Relaxed structures: Sb4S3Se3

The amount of Cd in Sb4S3Se3 was varied, by putting it in place of one Sb atom (6-fold site) in cells of 40 and 20 atoms. In each cell the atoms and the lattice relaxed.

Sb4S3Se3 (P21/m), relaxed in PBE+D3(BJ) (VASP):
{"group": "P2_1/m", "cell": {"a": 11.123, "b": 3.916, "c": 11.455, "beta": 90.64}, "sites": [["S", "2e", 0.3159, 0.75, 0.7068], ["S", "2e", 0.3743, 0.25, 0.4516], ["S", "2e", 0.4475, 0.25, 0.1217], ["Sb", "2e", 0.0442, 0.25, 0.1539], ["Sb", "2e", 0.1802, 0.75, 0.5234], ["Sb", "2e", 0.3359, 0.75, 0.0185], ["Sb", "2e", 0.4692, 0.25, 0.6503], ["Se", "2e", 0.0582, 0.25, 0.6314], ["Se", "2e", 0.1344, 0.25, 0.9416], ["Se", "2e", 0.2088, 0.75, 0.2209]]}

Cd substituting for Sb (6-fold site) in Sb4S3Se3 (P21/m), 6.25% Cd, relaxed in r2SCAN+D3(BJ) (VASP):
40
Lattice="0 -7.821 0 11.0522 0 -0.0213 -0.0223 3.9105 11.9361" pbc="T T T"
Cd 3.809 -4.888 0.265
Sb 3.88 -0.978 0.283
Se 9.507 -4.888 0.639
Se 9.455 -0.978 0.617
S 5.086 -6.957 1.418
S 5.086 -2.819 1.418
Sb 0.56 -6.815 1.78
Sb 0.56 -2.962 1.78
Se 2.286 -4.888 2.568
Se 2.32 -0.978 2.555
S 7.551 -2.927 3.572
S 7.551 0.972 3.572
Sb 5.824 -4.888 4.242
Sb 5.874 -0.978 4.188
Se 10.399 -4.888 4.421
Se 10.414 -0.978 4.404
S 4.115 -2.952 5.414
S 4.115 0.997 5.414
Sb 9.049 -2.929 5.615
Sb 9.049 0.974 5.615
Sb 1.947 -4.888 6.323
Sb 1.902 -0.978 6.296
S 6.875 -4.888 6.469
S 6.865 -0.978 6.472
Se 0.589 -2.926 7.542
Se 0.589 0.97 7.542
Sb 5.146 -2.924 7.657
Sb 5.146 0.968 7.657
S 3.457 -0.978 8.322
S 3.465 -4.888 8.356
Se 8.758 -2.911 9.349
Se 8.758 0.956 9.349
Sb 10.648 -0.978 10.226
Sb 10.454 2.933 10.153
S 6.068 2.933 10.443
S 5.9 -0.978 10.514
Se 1.515 -2.859 11.309
Se 1.515 0.904 11.309
Sb 7.255 -2.931 11.614
Sb 7.255 0.975 11.614

Cd substituting for Sb (6-fold site) in Sb4S3Se3 (P21/m), 6.25% Cd, relaxed in PBE+D3(BJ) (VASP):
40
Lattice="0 -7.8162 0 10.9052 0 0.0129 0.0143 3.9081 11.6093" pbc="T T T"
Cd 3.725 -4.885 0.21
Sb 3.787 -0.977 0.225
Se 9.364 -4.885 0.687
Se 9.346 -0.977 0.676
S 4.993 -6.954 1.45
S 4.993 -2.817 1.45
Sb 0.504 -6.812 1.796
Sb 0.504 -2.958 1.796
Se 2.281 -4.885 2.569
Se 2.295 -0.977 2.564
S 7.511 -2.932 3.428
S 7.511 0.978 3.428
Sb 5.807 -0.977 4.012
Sb 5.795 -4.885 4.059
Se 10.301 -4.885 4.329
Se 10.304 -0.977 4.303
S 4.055 -2.942 5.253
S 4.055 0.988 5.253
Sb 8.93 -2.925 5.575
Sb 8.93 0.971 5.575
Sb 1.927 -0.977 6.038
Sb 1.955 -4.885 6.055
S 6.826 -4.885 6.338
S 6.823 -0.977 6.341
Se 0.587 -2.923 7.337
Se 0.587 0.969 7.337
Sb 5.086 -2.92 7.538
Sb 5.086 0.966 7.538
S 3.397 -4.885 8.201
S 3.386 -0.977 8.175
Se 8.671 -2.921 9.056
Se 8.671 0.967 9.056
Sb 10.526 -0.977 9.884
Sb 10.451 2.931 9.864
S 6.041 2.931 10.129
S 5.859 -0.977 10.215
Se 1.555 -2.87 10.977
Se 1.555 0.916 10.977
Sb 7.207 -2.93 11.375
Sb 7.207 0.976 11.375

Cd substituting for Sb (6-fold site) in Sb4S3Se3 (P21/m), 12.5% Cd, relaxed in r2SCAN+D3(BJ) (VASP):
20
Lattice="0 -3.8953 0 -10.7862 0 -0.0549 -0.0582 0 -12.1567" pbc="T T T"
Cd -7.092 -0.974 -11.924
Se -1.727 -0.974 -11.526
S -5.705 -2.921 -10.751
Sb -10.195 -2.921 -10.357
Se -8.526 -0.974 -9.523
S -3.401 -2.921 -8.513
Sb -5.094 -0.974 -7.93
Se -0.635 -0.974 -7.622
S -6.841 -2.921 -6.657
Sb -1.99 -2.921 -6.4
Sb -8.964 -0.974 -5.801
S -4.103 -0.974 -5.638
Se -10.284 -2.921 -4.524
Sb -5.81 -2.921 -4.406
S -7.47 -0.974 -3.723
Se -2.181 -2.921 -2.646
Sb -0.503 -0.974 -1.705
S -5.018 -0.974 -1.559
Se -9.092 -2.921 -0.583
Sb -3.813 -2.921 -0.327

Cd substituting for Sb (6-fold site) in Sb4S3Se3 (P21/m), 12.5% Cd, relaxed in PBE+D3(BJ) (VASP):
20
Lattice="0 -3.9003 0 -10.6856 0 -0.0759 -0.0836 0 -11.7031" pbc="T T T"
Cd -7.092 -0.975 -11.546
Se -1.631 -0.975 -11.027
S -5.769 -2.925 -10.258
Sb -10.233 -2.925 -9.948
Se -8.486 -0.975 -9.137
S -3.343 -2.925 -8.281
Sb -5.062 -0.975 -7.754
Se -0.651 -0.975 -7.359
S -6.793 -2.925 -6.471
Sb -2.02 -2.925 -6.081
Sb -8.865 -0.975 -5.728
S -4.059 -0.975 -5.388
Se -10.192 -2.925 -4.377
Sb -5.776 -2.925 -4.172
S -7.453 -0.975 -3.538
Se -2.17 -2.925 -2.593
Sb -0.404 -0.975 -1.727
S -4.939 -0.975 -1.511
Se -9.031 -2.925 -0.652
Sb -3.724 -2.925 -0.242
